Relaxed structures: Au2Bi2PNCl2

Hydrostatic pressure was applied to Au2Bi2PNCl2. The atoms and the lattice relaxed at each pressure.

Au2Bi2PNCl2 (R3m), unstable to distortion according to a learned potential, relaxed in rVV10:
{"group": "R3m", "cell": {"a": 4.003, "c": 43.07}, "sites": [["Au", "3a", 0, 0, 0.2642], ["Au", "3a", 0, 0, 0.7753], ["Bi", "3a", 0, 0, 0.4883], ["Bi", "3a", 0, 0, 0.9795], ["Cl", "3a", 0, 0, 0.2029], ["Cl", "3a", 0, 0, 0.689], ["N", "3a", 0, 0, 0.929], ["P", "3a", 0, 0, 0.4217]]}

Au2Bi2PNCl2 (R3m), at 1.5 GPa, relaxed in rVV10:
{"group": "R3m", "cell": {"a": 3.956, "c": 42.554}, "sites": [["Au", "3a", 0, 0, 0.2252], ["Au", "3a", 0, 0, 0.7355], ["Bi", "3a", 0, 0, 0.0198], ["Bi", "3a", 0, 0, 0.5119], ["Cl", "3a", 0, 0, 0.3095], ["Cl", "3a", 0, 0, 0.797], ["N", "3a", 0, 0, 0.0711], ["P", "3a", 0, 0, 0.58]]}

Au2Bi2PNCl2 (R3m), at 3 GPa, relaxed in rVV10:
{"group": "R3m", "cell": {"a": 3.917, "c": 42.204}, "sites": [["Au", "3a", 0, 0, 0.2254], ["Au", "3a", 0, 0, 0.7353], ["Bi", "3a", 0, 0, 0.0195], ["Bi", "3a", 0, 0, 0.512], ["Cl", "3a", 0, 0, 0.3086], ["Cl", "3a", 0, 0, 0.7968], ["N", "3a", 0, 0, 0.0712], ["P", "3a", 0, 0, 0.5812]]}

Au2Bi2PNCl2 (R3m), at 4.5 GPa, relaxed in rVV10:
{"group": "R3m", "cell": {"a": 3.882, "c": 41.939}, "sites": [["Au", "3a", 0, 0, 0.2255], ["Au", "3a", 0, 0, 0.7352], ["Bi", "3a", 0, 0, 0.0192], ["Bi", "3a", 0, 0, 0.512], ["Cl", "3a", 0, 0, 0.3079], ["Cl", "3a", 0, 0, 0.7967], ["N", "3a", 0, 0, 0.0715], ["P", "3a", 0, 0, 0.582]]}
